Relaxed structures: Sn2ZnO3

In Sn2ZnO3, every Sn atom was replaced by Ge or Pb. Each began in the structure of Sn2ZnO3, and the atoms and the lattice relaxed within its symmetry.

Sn2ZnO3 (C2/m), relaxed in LAK (VASP):
{"group": "C2/m", "cell": {"a": 9.753, "b": 5.436, "c": 8.408, "beta": 112.97}, "sites": [["O", "4g", 0, 0.2426, 0], ["O", "8j", 0.1322, 0.2458, 0.346], ["Sn", "4i", 0.0436, 0, 0.8196], ["Sn", "4i", 0.1718, 0.5, 0.5674], ["Zn", "4i", 0.1444, 0.5, 0.1635]]}

Ge2ZnO3 (C2/m), unstable to distortion according to a learned potential, relaxed in LAK (VASP):
{"group": "C2/m", "cell": {"a": 8.912, "b": 5.164, "c": 8.027, "beta": 113.37}, "sites": [["Ge", "4i", 0.0294, 0, 0.8217], ["Ge", "4i", 0.1655, 0.5, 0.5491], ["O", "4g", 0, 0.2339, 0], ["O", "8j", 0.1325, 0.2413, 0.3461], ["Zn", "4i", 0.176, 0.5, 0.1612]]}

Pb2ZnO3 (C2/m), unstable to distortion according to a learned potential, relaxed in PBEsol (VASP):
{"group": "C2/m", "cell": {"a": 10.416, "b": 5.652, "c": 8.07, "beta": 107.04}, "sites": [["O", "4g", 0, 0.2546, 0], ["O", "8j", 0.1359, 0.2513, 0.3521], ["Pb", "4i", 0.039, 0, 0.7926], ["Pb", "4i", 0.1801, 0.5, 0.5928], ["Zn", "4i", 0.095, 0.5, 0.1705]]}

Pb2ZnO3 (C2/m), unstable to distortion according to a learned potential, relaxed in LAK (VASP):
{"group": "C2/m", "cell": {"a": 11.059, "b": 5.732, "c": 8.294, "beta": 109.0}, "sites": [["O", "4g", 0, 0.2559, 0], ["O", "8j", 0.1382, 0.2523, 0.3503], ["Pb", "4i", 0.0327, 0, 0.7939], ["Pb", "4i", 0.1846, 0.5, 0.5913], ["Zn", "4i", 0.0944, 0.5, 0.1703]]}

Pb2ZnO3 (C2/m), held on the lattice of Sn2ZnO3, relaxed in r2SCAN (VASP):
{"group": "C2/m", "cell": {"a": 9.501, "b": 5.385, "c": 8.212, "beta": 112.09}, "sites": [["O", "4g", 0, 0.2468, 0], ["O", "8j", 0.1096, 0.2495, 0.3601], ["Pb", "4i", 0.078, 0, 0.823], ["Pb", "4i", 0.1852, 0.5, 0.6059], ["Zn", "4i", 0.102, 0.5, 0.1814]]}

Pb2ZnO3 (C2/m), held on the lattice of Sn2ZnO3, relaxed in PBEsol (VASP):
{"group": "C2/m", "cell": {"a": 9.405, "b": 5.384, "c": 8.147, "beta": 111.36}, "sites": [["O", "4g", 0, 0.247, 0], ["O", "8j", 0.1091, 0.2496, 0.3606], ["Pb", "4i", 0.0784, 0, 0.8213], ["Pb", "4i", 0.1842, 0.5, 0.6073], ["Zn", "4i", 0.1053, 0.5, 0.1812]]}

Pb2ZnO3 (C2/m), held on the lattice of Sn2ZnO3, relaxed in LAK (VASP):
{"group": "C2/m", "cell": {"a": 9.749, "b": 5.433, "c": 8.408, "beta": 112.96}, "sites": [["O", "4g", 0, 0.2473, 0], ["O", "8j", 0.1114, 0.2495, 0.3576], ["Pb", "4i", 0.0765, 0, 0.8249], ["Pb", "4i", 0.1851, 0.5, 0.6022], ["Zn", "4i", 0.0973, 0.5, 0.1807]]}
